Orthorhombic ScRuPd from first principles

The starting structure is that of ScIr2 (Fd-3m), with Ir replaced by equal parts of Ru and Pd in one ordered arrangement.

How was it computed?
Structure relaxed by PBE in the program VASP. Relaxed separately: the machine-learned potential MACE-MPA-0.

Computing times, on virtual CPUs of a shared server
Method | k-points | One run
PBE (VASP) | 10×10×10 | 2.6 min on 2 CPUs
rSCAN (VASP) | 10×10×10 | 4 min on 4 CPUs
MACE-MPA-0 | n/a | under 1 s on 1 CPU
One run is the wall time to compute the 6-atom cell from scratch, at fixed geometry with those k-points, plus any analysis of its bands, orbitals and charges, which differs between methods.

The density of states is a broadened average over interpolated bands, and can be 20% or more from the value at the Fermi level itself.

Where are the atoms?
The crystal is orthorhombic, Imma (No. 74), with a = 4.970 Å, b = 5.246 Å, c = 7.806 Å. Its sites are Sc 4e (0, 3/4, 0.119); Ru 4c (1/4, 1/4, 1/4); Pd 4b (0, 0, 1/2).

What does the calculation predict?
Property | Method and value
Formation energy (eV/atom) | PBE gives −0.460, MACE-MPA-0 gives −0.450
Volume per atom (Å³) | PBE gives 16.96, MACE-MPA-0 gives 17.14
Bulk modulus (GPa) | MACE-MPA-0 gives 145
Density of states at E_F (states/eV per atom) | PBE gives 0.77

It has no band gap in PBE, and the states at the Fermi level are mainly Ru d and Sc d.

What is known of its stability?
At 0 K, MACE-MPA-0 finds it unstable, with imaginary vibration at the zone centre (down to 43i cm⁻¹).